Ba4In (I4/m)

Ba4In was modelled from Ba4Ga (I4/m) by replacing Ga by In.

We optimised the atoms and lattice with plane-wave r2SCAN, keeping the symmetry. For comparison we relaxed it with PBEsol and the machine-learned potential PET-OMAD-S.

Computing times, on virtual CPUs of a shared AMD EPYC server
Method | k-points | One run
r2SCAN | 10×10×10 | 1.9 min on 1 CPU
PBEsol | 10×10×10 | 81 s on 1 CPU
r2SCAN+SOC | 10×10×10 | 1.7 min on 4 CPUs
PET-OMAD-S | n/a | under 1 s on 1 CPU
One run is the wall time to compute the 5-atom cell from scratch, at fixed geometry with those k-points, plus any analysis of its bands, orbitals and charges, which differs between methods.

The density of states is a broadened average over interpolated bands, and can be 20% or more from the value at the Fermi level itself.

Property | r2SCAN | PBEsol | PET-OMAD-S
Formation energy (eV/atom) | −0.255 | −0.210 | −0.191
Volume per atom (Å³) | 54.52 | 49.22 | 49.59
Bulk modulus (GPa) | 11 | 12 | 10
Density of states at E_F (states/eV per atom) | 0.94 | 1.04 | n/a
Shear modulus (GPa) | 6 | 8 | 7
Debye temperature from elasticity (K) | 109 | 120 | 115
Highest phonon at Γ (cm⁻¹) | n/a | 94 | 92

It has no band gap in r2SCAN.

At 0 K, PBEsol finds no imaginary vibration at the zone centre.

The crystal is tetragonal (I4/m). Its primitive cell in fractional coordinates:
a, b, c = 4.377, 8.189, 8.189 Å; α, β, γ = 94.1°, 105.5°, 74.5°
In 0 0 0
Ba 0.5623 0.1875 0.3121
Ba 0.4377 0.8125 0.6879
Ba 0.7498 0.6879 0.1875
Ba 0.2502 0.3121 0.8125